Relaxed structures: LaAsS

One point defect at a time was put into LaAsS: As-on-S antisite; La vacancy. The perfect cell has 48 atoms. Its lattice was held, and the atoms relaxed.

LaAsS (Pnma), relaxed in r2SCAN+rVV10:
{"group": "Pnma", "cell": {"a": 17.695, "b": 3.959, "c": 4.068}, "sites": [["As", "4c", 0.0024, 0.75, 0.7], ["La", "4c", 0.1462, 0.75, 0.2284], ["S", "4c", 0.1858, 0.25, 0.7312]]}

A neutral As-on-S antisite in LaAsS (Pnma), 48-atom cell, spin-polarized, relaxed in r2SCAN:
48
Lattice="0 0 -8.1748 0 -7.9436 -4.0874 -17.7875 0 0" pbc="T T T"
La -15.233 -6.951 -11.327
As -12.06 -6.951 -11.322
La -6.308 -6.951 -11.154
S -3.312 -6.951 -11.166
As -17.756 -6.951 -9.403
As -17.747 -2.976 -9.408
S -14.496 -4.975 -9.283
La -11.489 -4.93 -9.244
S -5.59 -4.967 -9.124
La -2.608 -4.965 -9.111
As -8.845 -6.951 -8.978
As -8.829 -2.979 -8.976
As -8.917 -4.967 -7.357
As -8.952 -0.993 -7.365
La -15.181 -6.951 -7.241
S -12.203 -6.951 -7.234
La -15.186 -2.981 -7.241
S -12.225 -2.954 -7.232
La -6.281 -6.951 -7.063
S -3.304 -6.951 -7.078
La -6.285 -2.981 -7.061
S -3.305 -2.98 -7.078
As -0.049 -4.966 -6.945
As -0.055 -0.996 -6.941
As -17.754 -6.951 -5.324
As -17.747 -2.982 -5.321
S -14.493 -4.976 -5.175
La -11.483 -4.934 -5.243
S -14.496 -0.982 -5.196
La -11.489 -1.028 -5.156
S -5.589 -4.967 -5.028
La -2.606 -4.965 -5.022
S -5.59 -0.99 -5.037
La -2.608 -0.993 -5.024
As -8.851 -6.951 -4.909
As -8.829 -2.979 -4.889
As -8.952 -4.964 -3.277
As -8.917 -0.991 -3.269
La -15.186 -2.977 -3.154
S -12.225 -3.004 -3.145
La -6.285 -2.977 -2.974
S -3.305 -2.977 -2.991
As -0.055 -4.962 -2.853
As -0.049 -0.992 -2.858
La -11.483 -1.023 -1.156
S -14.493 -0.981 -1.088
S -5.589 -0.991 -0.94
La -2.606 -0.992 -0.934

A neutral As-on-S antisite in LaAsS (Pnma), 48-atom cell, spin-polarized, relaxed in PBEsol:
48
Lattice="0 0 -8.0367 0 -7.8538 -4.0184 -17.4869 0 0" pbc="T T T"
La -14.946 -6.872 -11.128
As -11.855 -6.872 -11.123
La -6.203 -6.872 -10.974
S -3.246 -6.872 -10.983
As -17.458 -6.872 -9.211
As -17.455 -2.943 -9.216
S -14.261 -4.917 -9.119
La -11.299 -4.874 -9.078
S -5.509 -4.913 -8.977
La -2.567 -4.909 -8.966
As -8.71 -6.872 -8.857
As -8.687 -2.947 -8.858
As -8.757 -4.909 -7.197
As -8.799 -0.984 -7.206
La -14.92 -6.872 -7.111
S -11.986 -6.872 -7.107
La -14.925 -2.947 -7.112
S -12.009 -2.911 -7.104
La -6.17 -6.872 -6.952
S -3.236 -6.872 -6.963
La -6.175 -2.947 -6.95
S -3.238 -2.947 -6.964
As -0.041 -4.909 -6.861
As -0.041 -0.984 -6.856
As -17.457 -6.872 -5.201
As -17.455 -2.947 -5.198
S -14.259 -4.918 -5.086
La -11.295 -4.877 -5.148
S -14.261 -0.974 -5.1
La -11.299 -1.016 -5.06
S -5.509 -0.977 -4.959
As -8.717 -6.872 -4.86
S -5.508 -4.912 -4.946
La -2.565 -4.909 -4.945
La -2.567 -0.981 -4.948
As -8.687 -2.943 -4.839
As -8.799 -4.907 -3.188
As -8.757 -0.981 -3.179
S -12.009 -2.979 -3.086
La -14.925 -2.944 -3.093
La -6.175 -2.943 -2.932
S -3.238 -2.944 -2.946
As -0.041 -4.907 -2.838
As -0.041 -0.981 -2.843
S -14.259 -0.972 -1.068
La -11.295 -1.013 -1.129
S -5.508 -0.978 -0.928
La -2.565 -0.981 -0.927

A neutral As-on-S antisite in LaAsS (Pnma), 48-atom cell, spin-polarized, relaxed in r2SCAN+rVV10:
48
Lattice="0 0 -8.1355 0 -7.917 -4.0678 -17.6951 0 0" pbc="T T T"
La -15.153 -6.927 -11.277
As -12.001 -6.927 -11.272
La -6.278 -6.927 -11.097
S -3.295 -6.927 -11.108
As -17.665 -6.927 -9.351
As -17.657 -2.966 -9.357
S -14.421 -4.958 -9.243
La -11.427 -4.913 -9.203
S -5.562 -4.951 -9.076
La -2.593 -4.948 -9.063
As -8.803 -6.927 -8.942
As -8.785 -2.969 -8.94
As -8.868 -4.95 -7.315
As -8.904 -0.99 -7.321
La -15.103 -6.927 -7.21
S -12.138 -6.927 -7.204
La -15.109 -2.971 -7.211
S -12.161 -2.942 -7.202
La -6.251 -6.927 -7.026
S -3.286 -6.927 -7.039
La -6.255 -2.971 -7.024
S -3.287 -2.97 -7.04
As -0.047 -4.949 -6.918
As -0.053 -0.992 -6.913
As -17.663 -6.927 -5.292
As -17.657 -2.972 -5.289
S -14.418 -4.959 -5.155
La -11.421 -4.917 -5.222
S -14.421 -0.98 -5.175
La -11.427 -1.024 -5.135
S -5.561 -4.951 -4.999
La -2.591 -4.949 -4.994
S -5.562 -0.987 -5.008
La -2.593 -0.989 -4.996
As -8.809 -6.927 -4.891
As -8.785 -2.968 -4.872
As -8.904 -4.947 -3.254
As -8.868 -0.988 -3.247
La -15.109 -2.967 -3.143
S -12.161 -2.996 -3.134
La -6.255 -2.967 -2.956
S -3.287 -2.967 -2.972
As -0.047 -0.989 -2.85
As -0.053 -4.945 -2.846
La -11.421 -1.021 -1.154
S -14.418 -0.978 -1.087
S -5.561 -0.987 -0.932
La -2.591 -0.989 -0.926

A neutral La vacancy in LaAsS (Pnma), 48-atom cell, relaxed in r2SCAN:
47
Lattice="0 0 -8.1748 0 -7.9436 -4.0874 -17.7875 0 0" pbc="T T T"
S -12.116 -6.951 -11.294
La -6.325 -6.951 -11.151
S -3.31 -6.951 -11.12
As -17.218 -6.951 -9.738
As -17.73 -2.978 -9.474
La -11.542 -4.986 -9.286
S -5.617 -4.958 -9.114
S -14.483 -4.905 -9.106
La -2.712 -4.929 -9.08
As -8.847 -6.951 -8.976
As -8.854 -2.977 -8.981
As -8.943 -4.962 -7.361
As -8.927 -0.989 -7.371
La -15.034 -6.951 -7.173
S -12.129 -6.951 -7.209
S -12.124 -2.948 -7.212
La -15.044 -2.792 -7.229
La -6.337 -6.951 -7.062
S -3.315 -6.951 -7.097
La -6.341 -2.977 -7.062
S -3.334 -2.965 -7.065
As -0.186 -4.968 -6.941
As -0.151 -0.958 -6.919
As -17.734 -6.951 -5.408
As -17.73 -2.98 -5.387
S -14.461 -4.883 -5.303
La -11.542 -4.98 -5.164
La -11.542 -0.972 -5.198
S -5.598 -4.969 -5.034
La -2.672 -4.977 -5.011
S -14.483 -1.053 -5.019
S -5.617 -0.999 -5.027
La -2.712 -1.028 -4.992
As -8.834 -6.951 -4.899
As -8.854 -2.981 -4.894
As -8.927 -4.968 -3.283
As -8.943 -0.996 -3.273
La -15.044 -3.166 -3.141
S -12.124 -3.009 -3.125
La -6.341 -2.98 -2.975
S -3.334 -2.992 -2.978
As -0.186 -0.989 -2.854
As -0.151 -5 -2.832
S -14.461 -1.075 -1.216
La -11.542 -0.978 -1.076
S -5.598 -0.989 -0.947
La -2.672 -0.981 -0.923

A neutral La vacancy in LaAsS (Pnma), 48-atom cell, relaxed in PBEsol:
47
Lattice="0 0 -8.0367 0 -7.8538 -4.0184 -17.4869 0 0" pbc="T T T"
S -11.904 -6.872 -11.096
La -6.208 -6.872 -10.971
S -3.241 -6.872 -10.937
As -16.85 -6.872 -9.568
As -17.427 -2.934 -9.272
La -11.352 -4.924 -9.119
S -14.269 -4.871 -8.97
S -5.532 -4.903 -8.971
As -8.713 -6.872 -8.853
La -2.645 -4.876 -8.933
As -8.719 -2.943 -8.86
As -8.791 -4.907 -7.2
As -8.783 -0.977 -7.216
S -11.923 -6.872 -7.086
S -11.929 -2.924 -7.087
La -14.831 -2.782 -7.102
La -14.799 -6.872 -7.038
La -6.212 -6.872 -6.954
S -3.238 -6.872 -6.98
La -6.219 -2.946 -6.952
S -3.258 -2.936 -6.95
As -0.158 -4.917 -6.847
As -0.137 -0.96 -6.835
As -17.429 -6.872 -5.27
As -17.427 -2.956 -5.254
S -14.237 -4.836 -5.192
La -11.352 -4.919 -5.076
La -11.352 -0.966 -5.1
S -5.516 -4.911 -4.954
S -14.269 -1.019 -4.951
S -5.532 -0.988 -4.952
As -8.7 -6.872 -4.853
La -2.616 -4.919 -4.926
La -2.645 -1.014 -4.915
As -8.719 -2.948 -4.841
As -8.783 -4.913 -3.198
As -8.791 -0.984 -3.182
La -14.831 -3.108 -3.083
S -11.929 -2.967 -3.069
S -3.258 -2.955 -2.931
La -6.219 -2.944 -2.934
As -0.137 -4.93 -2.816
As -0.158 -0.973 -2.828
S -14.237 -1.054 -1.173
La -11.352 -0.971 -1.058
S -5.516 -0.979 -0.936
La -2.616 -0.971 -0.907

A neutral La vacancy in LaAsS (Pnma), 48-atom cell, relaxed in r2SCAN+rVV10:
47
Lattice="0 0 -8.1355 0 -7.917 -4.0678 -17.6951 0 0" pbc="T T T"
S -12.072 -6.927 -11.243
La -6.291 -6.927 -11.093
S -3.288 -6.927 -11.063
As -17.099 -6.927 -9.696
As -17.636 -2.965 -9.42
La -11.484 -4.968 -9.245
S -14.418 -4.9 -9.08
S -5.586 -4.942 -9.068
La -2.682 -4.914 -9.034
As -8.806 -6.927 -8.938
As -8.813 -2.966 -8.943
As -8.898 -4.945 -7.318
As -8.885 -0.985 -7.329
S -12.069 -6.927 -7.18
S -12.069 -2.945 -7.182
La -14.985 -2.793 -7.198
La -14.968 -6.927 -7.139
S -3.293 -6.927 -7.059
La -6.301 -6.927 -7.026
La -6.306 -2.968 -7.025
S -3.311 -2.957 -7.028
As -0.169 -4.954 -6.913
As -0.139 -0.957 -6.896
As -17.638 -6.927 -5.369
As -17.636 -2.972 -5.352
S -14.396 -4.877 -5.267
La -11.484 -0.97 -5.177
La -11.485 -4.963 -5.144
S -5.568 -4.952 -5.005
La -2.647 -4.96 -4.982
S -14.418 -1.038 -5.012
S -5.586 -0.996 -5
La -2.682 -1.024 -4.966
As -8.795 -6.927 -4.882
As -8.813 -2.972 -4.875
As -8.885 -4.953 -3.262
As -8.898 -0.992 -3.25
La -14.985 -3.144 -3.13
S -12.069 -2.993 -3.114
La -6.306 -2.969 -2.957
S -3.311 -2.981 -2.96
As -0.139 -4.981 -2.828
As -0.169 -0.984 -2.845
S -14.396 -1.061 -1.199
La -11.485 -0.975 -1.076
S -5.568 -0.986 -0.938
La -2.647 -0.978 -0.915
